Relaxed structures: SrGeN2

One point defect at a time was put into SrGeN2: Ge vacancy; O interstitial; Li interstitial. The perfect cell has 32 atoms. Its lattice was held, and the atoms relaxed.

A neutral Ge vacancy in SrGeN2 (P21/c), 32-atom cell, spin-polarized, relaxed in HSE06:
31
Lattice="3.9551 0 5.2342 0 7.7571 0 -8 0 5.2511" pbc="T T T"
Sr -1.126 4.648 1.174
Sr 0.327 0.489 1.357
N 0.765 3.03 2.063
N -2.345 1.612 2.354
N 0.465 6.505 3.139
N -2.766 4.596 3.221
Ge -3.432 2.784 3.252
Sr -2.224 7.204 3.613
Sr -0.548 3.072 4.333
Sr -6.731 3.233 4.443
N -6.091 0.796 4.643
Ge -5.58 6.727 4.577
N 2.185 2.573 4.828
N -3.39 2.344 5.048
Ge 0.488 6.673 4.983
N -0.274 0.642 5.158
N -6.931 5.652 5.201
N -3.987 7.017 5.549
Ge -4.559 1.079 5.677
N -0.277 5.19 5.674
N 2.153 7.189 5.686
Ge 1.427 1.201 5.805
Sr -3.051 4.705 6.046
Sr -1.927 0.897 7.129
N -4.768 1.233 7.499
Ge -0.395 4.969 7.49
N -1.112 3.236 7.688
N -4.585 4.165 8
N -1.518 6.298 8.041
Ge -5.644 2.666 8.235
Sr -4.777 6.687 8.493

A neutral Ge vacancy in SrGeN2 (P21/c), 32-atom cell, spin-polarized, relaxed in PBEsol:
31
Lattice="3.9149 0 5.2295 0 7.7684 0 -7.9095 0 5.2397" pbc="T T T"
Sr -1.037 4.722 1.191
Sr 0.302 0.531 1.432
N 0.758 3.048 2.028
N -2.363 1.541 2.329
N 0.421 6.473 3.091
Ge -3.392 2.763 3.241
N -2.703 4.58 3.226
Sr -2.224 7.186 3.627
Sr -0.514 3.1 4.276
Ge -5.536 6.728 4.602
N -6.045 0.804 4.658
N 2.174 2.603 4.83
Ge 0.486 6.634 4.925
N -3.278 2.312 5.037
N -0.288 0.622 5.083
N -6.89 5.651 5.198
N -3.94 7.014 5.597
N 2.15 7.179 5.649
Ge -4.496 1.092 5.683
Ge 1.418 1.193 5.748
N -0.313 5.181 5.666
Sr -3.012 4.668 6.043
Sr -1.877 0.909 7.117
N -4.635 1.284 7.52
Ge -0.376 4.972 7.493
N -1.134 3.246 7.707
N -4.513 4.239 8.003
N -1.459 6.347 8.036
Ge -5.577 2.745 8.199
Sr -4.73 6.692 8.461
Sr -2.829 3.226 9.684

A neutral Ge vacancy in SrGeN2 (P21/c), 32-atom cell, spin-polarized, relaxed in r2SCAN:
31
Lattice="3.9378 0 5.221 0 7.8053 0 -7.9801 0 5.2493" pbc="T T T"
Sr -1.079 4.719 1.182
Sr 0.318 0.519 1.401
N 0.756 3.053 2.057
N -2.386 1.586 2.344
N 0.463 6.507 3.107
Ge -3.44 2.794 3.234
N -2.753 4.606 3.221
Sr -2.235 7.229 3.608
Sr -0.562 3.107 4.326
Sr -6.742 3.234 4.448
Ge -5.562 6.765 4.604
N -6.087 0.789 4.654
N 2.19 2.592 4.834
Ge 0.491 6.701 4.946
N -3.385 2.359 5.034
N -0.281 0.635 5.088
N -6.905 5.667 5.183
N -3.966 7.073 5.584
Ge -4.549 1.097 5.678
N -0.298 5.237 5.661
N 2.149 7.233 5.67
Ge 1.414 1.2 5.771
Sr -3.061 4.719 6.041
Sr -1.911 0.895 7.109
N -4.723 1.279 7.508
Ge -0.398 5 7.478
N -1.137 3.265 7.65
N -4.602 4.209 7.996
N -1.502 6.346 8.044
Ge -5.645 2.7 8.233
Sr -4.733 6.738 8.484

A neutral O interstitial in SrGeN2 (P21/c), 32-atom cell, relaxed in HSE06:
33
Lattice="3.9551 0 5.2342 0 7.7571 0 -8 0 5.2511" pbc="T T T"
Sr -1.295 4.713 0.921
Sr 0.095 0.701 1.785
N 0.836 3.178 2.128
Ge 1.541 4.957 2.074
N -2.814 1.376 2.205
N 0.462 6.188 2.888
Ge -3.633 2.8 2.991
N -2.816 4.497 3.017
Sr -2.415 7.084 3.628
Sr -0.61 3.31 4.254
N -0.201 0.629 4.678
Ge 0.527 6.64 4.672
N -3.96 2.368 4.794
Ge -5.459 6.612 4.822
N 2.242 2.551 4.909
N -6.311 0.547 5.065
O -2.593 2.373 5.249
N -6.405 5.239 5.518
N 2.162 7.166 5.493
Ge 1.357 1.128 5.617
N -0.41 5.388 5.612
N -3.863 7.111 5.736
Ge -4.712 1.028 5.877
Sr -3.302 4.473 6.142
Sr -1.652 0.795 6.861
Ge -0.501 5.076 7.415
N -4.517 1.486 7.624
N -1.306 3.377 7.555
N -4.86 4.528 8.225
N -1.316 6.468 8.248
Ge -5.596 2.774 8.343
Sr -4.203 6.983 8.748
Sr -2.827 3.053 9.61

A neutral O interstitial in SrGeN2 (P21/c), 32-atom cell, relaxed in PBEsol:
33
Lattice="3.9149 0 5.2295 0 7.7684 0 -7.9095 0 5.2397" pbc="T T T"
Sr -1.259 4.736 0.91
Sr 0.071 0.714 1.793
N 0.821 3.171 2.106
Ge 1.531 4.967 2.074
N -2.772 1.348 2.215
N 0.427 6.205 2.864
Ge -3.587 2.798 2.975
N -2.759 4.504 3.015
Sr -2.382 7.064 3.62
Sr -0.596 3.315 4.242
N -0.216 0.639 4.651
Ge 0.518 6.647 4.662
N -3.935 2.393 4.793
Ge -5.394 6.616 4.82
N 2.229 2.576 4.921
N -6.27 0.541 5.061
O -2.56 2.4 5.246
N -6.338 5.222 5.494
N 2.158 7.169 5.495
Ge 1.345 1.132 5.606
N -0.441 5.39 5.587
N -3.793 7.119 5.746
Ge -4.665 1.029 5.879
Sr -3.261 4.491 6.128
Sr -1.638 0.807 6.845
Ge -0.496 5.087 7.402
N -1.307 3.377 7.524
N -4.42 1.481 7.634
N -4.781 4.543 8.236
N -1.299 6.5 8.23
Ge -5.521 2.775 8.331
Sr -4.136 6.986 8.734
Sr -2.781 3.036 9.599

A neutral O interstitial in SrGeN2 (P21/c), 32-atom cell, relaxed in r2SCAN:
33
Lattice="3.9378 0 5.221 0 7.8053 0 -7.9801 0 5.2493" pbc="T T T"
Sr -1.272 4.742 0.914
Sr 0.09 0.719 1.788
N 0.825 3.209 2.117
Ge 1.547 4.99 2.081
N -2.8 1.384 2.215
N 0.476 6.242 2.879
Ge -3.624 2.82 2.976
N -2.802 4.521 3.025
Sr -2.397 7.115 3.615
Sr -0.616 3.321 4.262
N -0.21 0.63 4.665
Ge 0.526 6.684 4.672
N -3.994 2.394 4.779
Ge -5.443 6.65 4.821
N 2.233 2.562 4.906
N -6.313 0.539 5.043
O -2.607 2.384 5.24
N -6.368 5.262 5.519
N 2.157 7.211 5.511
Ge 1.347 1.133 5.61
N -0.425 5.428 5.593
N -3.848 7.167 5.737
Ge -4.715 1.032 5.863
Sr -3.305 4.506 6.119
Sr -1.669 0.799 6.858
Ge -0.505 5.107 7.398
N -1.31 3.399 7.508
N -4.512 1.495 7.614
N -4.838 4.547 8.244
N -1.324 6.502 8.23
Ge -5.588 2.79 8.335
Sr -4.202 7.027 8.733
Sr -2.82 3.07 9.591

A neutral Li interstitial in SrGeN2 (P21/c), 32-atom cell, spin-polarized, relaxed in HSE06:
33
Lattice="3.9551 0 5.2342 0 7.7571 0 -8 0 5.2511" pbc="T T T"
Sr -1.099 4.522 0.856
Sr 0.229 0.856 1.751
Ge 1.597 4.999 2.289
N -2.88 1.232 2.41
N 0.828 3.265 2.351
N -2.473 4.263 2.885
Ge -3.568 2.841 3.026
N 0.607 6.373 2.979
Ge 2.425 2.72 3.219
Sr -2.167 6.574 3.279
Li -2.564 1.014 4.364
Sr -0.693 3.279 4.464
Ge -5.511 6.707 4.74
Ge 0.393 6.67 4.788
N -6.3 0.686 4.917
N -0.343 0.69 4.878
N -3.742 2.563 4.89
N 2.325 2.325 5.028
N -3.786 7.309 5.303
N -0.8 5.507 5.51
Ge -4.662 1.201 5.72
N 1.999 7.048 5.7
Ge 1.279 1.055 5.825
N -6.127 5.317 5.764
Sr -3.392 4.762 6.228
Sr -1.731 0.687 7.126
Ge -0.597 5.208 7.349
N -1.186 3.353 7.395
N -4.663 1.421 7.546
N -1.994 6.167 8.257
N -4.84 4.479 8.486
Sr -4.439 7.12 8.911
Sr -2.592 3.381 9.484

A neutral Li interstitial in SrGeN2 (P21/c), 32-atom cell, spin-polarized, relaxed in PBEsol:
33
Lattice="3.9149 0 5.2295 0 7.7684 0 -7.9095 0 5.2397" pbc="T T T"
Sr -1.071 4.546 0.848
Sr 0.21 0.874 1.742
N 0.799 3.266 2.343
Ge 1.58 5.01 2.291
N -2.843 1.212 2.421
N -2.442 4.28 2.873
Ge -3.532 2.838 3.014
N 0.604 6.415 2.957
Ge 2.403 2.719 3.221
Sr -2.143 6.585 3.275
Li -2.488 1.019 4.369
Sr -0.695 3.278 4.462
Ge -5.447 6.713 4.729
Ge 0.39 6.676 4.782
N -6.247 0.695 4.89
N -0.36 0.697 4.862
N -3.679 2.587 4.891
N 2.324 2.344 5.045
N -3.715 7.316 5.307
N -0.812 5.499 5.483
Ge -4.604 1.209 5.71
N -6.064 5.3 5.739
N 1.998 7.052 5.711
Ge 1.263 1.06 5.819
Sr -3.351 4.776 6.225
Sr -1.727 0.689 7.125
Ge -0.574 5.212 7.334
N -1.194 3.344 7.362
N -4.583 1.41 7.547
N -1.986 6.177 8.235
N -4.764 4.491 8.49
Sr -4.393 7.12 8.895
Sr -2.565 3.365 9.467

A neutral Li interstitial in SrGeN2 (P21/c), 32-atom cell, spin-polarized, relaxed in r2SCAN:
33
Lattice="3.9378 0 5.221 0 7.8053 0 -7.9801 0 5.2493" pbc="T T T"
Sr -1.094 4.564 0.854
Sr 0.202 0.863 1.755
N 0.823 3.285 2.32
Ge 1.594 5.026 2.283
N -2.886 1.237 2.405
N -2.451 4.279 2.903
Ge -3.56 2.86 3.02
N 0.607 6.409 2.967
Ge 2.415 2.736 3.205
Sr -2.165 6.614 3.283
Li -2.546 1.025 4.354
Sr -0.68 3.301 4.468
Ge -5.499 6.75 4.743
N -0.356 0.69 4.843
Ge 0.394 6.71 4.78
N -6.295 0.687 4.912
N -3.735 2.576 4.887
N 2.301 2.351 5.02
N -3.77 7.356 5.313
N -0.801 5.545 5.502
Ge -4.653 1.207 5.716
N 1.998 7.102 5.697
Ge 1.261 1.064 5.803
N -6.112 5.346 5.753
Sr -3.383 4.783 6.214
Sr -1.748 0.7 7.119
Ge -0.603 5.244 7.345
N -1.198 3.381 7.375
N -4.637 1.434 7.545
N -1.999 6.217 8.24
N -4.825 4.501 8.486
Sr -4.436 7.153 8.884
Sr -2.602 3.376 9.487
